Relaxed structures: Mg3MnO4

Biaxial strain was applied to Mg3MnO4 in the (010) plane. Positive strain is tensile. The atoms and the rest of the lattice relaxed, so that the only stress is the imposed one.

Mg3MnO4 (Pmmm), spin-polarized, relaxed in LDA (our DFT code):
{"group": "Pmmm", "cell": {"a": 2.96, "b": 4.205, "c": 5.979}, "sites": [["Mg", "1a", 0, 0, 0], ["Mg", "2t", 0.5, 0.5, 0.2472], ["Mn", "1c", 0, 0, 0.5], ["O", "1e", 0, 0.5, 0], ["O", "1g", 0, 0.5, 0.5], ["O", "2s", 0.5, 0, 0.2385]]}

Mg3MnO4 (Pmmm), -1.6% biaxial strain in the (010) plane, spin-polarized, relaxed in PBEsol (VASP):
{"group": "Pmmm", "cell": {"a": 2.952, "b": 4.314, "c": 5.955}, "sites": [["Mg", "1a", 0, 0, 0], ["Mg", "2t", 0.5, 0.5, 0.2477], ["Mn", "1c", 0, 0, 0.5], ["O", "1e", 0, 0.5, 0], ["O", "1g", 0, 0.5, 0.5], ["O", "2s", 0.5, 0, 0.2385]]}

Mg3MnO4 (Pmmm), -1.6% biaxial strain in the (010) plane, spin-polarized, relaxed in LDA (our DFT code):
{"group": "Pmmm", "cell": {"a": 2.913, "b": 4.259, "c": 5.883}, "sites": [["Mg", "1a", 0, 0, 0], ["Mg", "2t", 0.5, 0.5, 0.2478], ["Mn", "1c", 0, 0, 0.5], ["O", "1e", 0, 0.5, 0], ["O", "1g", 0, 0.5, 0.5], ["O", "2s", 0.5, 0, 0.2387]]}

Mg3MnO4 (Pmmm), -1.6% biaxial strain in the (010) plane, spin-polarized, relaxed in r2SCAN (our DFT code):
{"group": "Pmmm", "cell": {"a": 2.958, "b": 4.32, "c": 5.96}, "sites": [["Mg", "1a", 0, 0, 0], ["Mg", "2t", 0.5, 0.5, 0.2468], ["Mn", "1c", 0, 0, 0.5], ["O", "1e", 0, 0.5, 0], ["O", "1g", 0, 0.5, 0.5], ["O", "2s", 0.5, 0, 0.2375]]}

Mg3MnO4 (Pmmm), -0.8% biaxial strain in the (010) plane, spin-polarized, relaxed in PBEsol (VASP):
{"group": "Pmmm", "cell": {"a": 2.976, "b": 4.286, "c": 6.003}, "sites": [["Mg", "1a", 0, 0, 0], ["Mg", "2t", 0.5, 0.5, 0.2474], ["Mn", "1c", 0, 0, 0.5], ["O", "1e", 0, 0.5, 0], ["O", "1g", 0, 0.5, 0.5], ["O", "2s", 0.5, 0, 0.2384]]}

Mg3MnO4 (Pmmm), -0.8% biaxial strain in the (010) plane, spin-polarized, relaxed in LDA (our DFT code):
{"group": "Pmmm", "cell": {"a": 2.936, "b": 4.231, "c": 5.931}, "sites": [["Mg", "1a", 0, 0, 0], ["Mg", "2t", 0.5, 0.5, 0.2475], ["Mn", "1c", 0, 0, 0.5], ["O", "1e", 0, 0.5, 0], ["O", "1g", 0, 0.5, 0.5], ["O", "2s", 0.5, 0, 0.2386]]}

Mg3MnO4 (Pmmm), -0.8% biaxial strain in the (010) plane, spin-polarized, relaxed in r2SCAN (our DFT code):
{"group": "Pmmm", "cell": {"a": 2.982, "b": 4.293, "c": 6.008}, "sites": [["Mg", "1a", 0, 0, 0], ["Mg", "2t", 0.5, 0.5, 0.2465], ["Mn", "1c", 0, 0, 0.5], ["O", "1e", 0, 0.5, 0], ["O", "1g", 0, 0.5, 0.5], ["O", "2s", 0.5, 0, 0.2374]]}

Mg3MnO4 (Pmmm), +0.8% biaxial strain in the (010) plane, spin-polarized, relaxed in PBEsol (VASP):
{"group": "Pmmm", "cell": {"a": 3.024, "b": 4.232, "c": 6.1}, "sites": [["Mg", "1a", 0, 0, 0], ["Mg", "2t", 0.5, 0.5, 0.2466], ["Mn", "1c", 0, 0, 0.5], ["O", "1e", 0, 0.5, 0], ["O", "1g", 0, 0.5, 0.5], ["O", "2s", 0.5, 0, 0.2381]]}

Mg3MnO4 (Pmmm), +0.8% biaxial strain in the (010) plane, spin-polarized, relaxed in LDA (our DFT code):
{"group": "Pmmm", "cell": {"a": 2.984, "b": 4.179, "c": 6.026}, "sites": [["Mg", "1a", 0, 0, 0], ["Mg", "2t", 0.5, 0.5, 0.2468], ["Mn", "1c", 0, 0, 0.5], ["O", "1e", 0, 0.5, 0], ["O", "1g", 0, 0.5, 0.5], ["O", "2s", 0.5, 0, 0.2384]]}

Mg3MnO4 (Pmmm), +0.8% biaxial strain in the (010) plane, spin-polarized, relaxed in r2SCAN (our DFT code):
{"group": "Pmmm", "cell": {"a": 3.03, "b": 4.24, "c": 6.105}, "sites": [["Mg", "1a", 0, 0, 0], ["Mg", "2t", 0.5, 0.5, 0.2458], ["Mn", "1c", 0, 0, 0.5], ["O", "1e", 0, 0.5, 0], ["O", "1g", 0, 0.5, 0.5], ["O", "2s", 0.5, 0, 0.2372]]}

Mg3MnO4 (Pmmm), +1.6% biaxial strain in the (010) plane, spin-polarized, relaxed in PBEsol (VASP):
{"group": "Pmmm", "cell": {"a": 3.048, "b": 4.206, "c": 6.149}, "sites": [["Mg", "1a", 0, 0, 0], ["Mg", "2t", 0.5, 0.5, 0.2462], ["Mn", "1c", 0, 0, 0.5], ["O", "1e", 0, 0.5, 0], ["O", "1g", 0, 0.5, 0.5], ["O", "2s", 0.5, 0, 0.2379]]}

Mg3MnO4 (Pmmm), +1.6% biaxial strain in the (010) plane, spin-polarized, relaxed in LDA (our DFT code):
{"group": "Pmmm", "cell": {"a": 3.008, "b": 4.154, "c": 6.074}, "sites": [["Mg", "1a", 0, 0, 0], ["Mg", "2t", 0.5, 0.5, 0.2464], ["Mn", "1c", 0, 0, 0.5], ["O", "1e", 0, 0.5, 0], ["O", "1g", 0, 0.5, 0.5], ["O", "2s", 0.5, 0, 0.2382]]}

Mg3MnO4 (Pmmm), +1.6% biaxial strain in the (010) plane, spin-polarized, relaxed in r2SCAN (our DFT code):
{"group": "Pmmm", "cell": {"a": 3.054, "b": 4.216, "c": 6.154}, "sites": [["Mg", "1a", 0, 0, 0], ["Mg", "2t", 0.5, 0.5, 0.2453], ["Mn", "1c", 0, 0, 0.5], ["O", "1e", 0, 0.5, 0], ["O", "1g", 0, 0.5, 0.5], ["O", "2s", 0.5, 0, 0.2371]]}

Mg3MnO4 (Pmmm), +1.6% biaxial strain in the (010) plane, other dimensions held, spin-polarized, relaxed in PBEsol (VASP):
{"group": "Pmmm", "cell": {"a": 3.048, "b": 4.258, "c": 6.149}, "sites": [["Mg", "1a", 0, 0, 0], ["Mg", "2t", 0.5, 0.5, 0.2465], ["Mn", "1c", 0, 0, 0.5], ["O", "1e", 0, 0.5, 0], ["O", "1g", 0, 0.5, 0.5], ["O", "2s", 0.5, 0, 0.2383]]}

Mg3MnO4 (Pmmm), +1.6% biaxial strain in the (010) plane, other dimensions held, spin-polarized, relaxed in LDA (our DFT code):
{"group": "Pmmm", "cell": {"a": 3.008, "b": 4.205, "c": 6.074}, "sites": [["Mg", "1a", 0, 0, 0], ["Mg", "2t", 0.5, 0.5, 0.2467], ["Mn", "1c", 0, 0, 0.5], ["O", "1e", 0, 0.5, 0], ["O", "1g", 0, 0.5, 0.5], ["O", "2s", 0.5, 0, 0.2386]]}

Mg3MnO4 (Pmmm), +1.6% biaxial strain in the (010) plane, other dimensions held, spin-polarized, relaxed in r2SCAN (our DFT code):
{"group": "Pmmm", "cell": {"a": 3.054, "b": 4.266, "c": 6.154}, "sites": [["Mg", "1a", 0, 0, 0], ["Mg", "2t", 0.5, 0.5, 0.2456], ["Mn", "1c", 0, 0, 0.5], ["O", "1e", 0, 0.5, 0], ["O", "1g", 0, 0.5, 0.5], ["O", "2s", 0.5, 0, 0.2374]]}
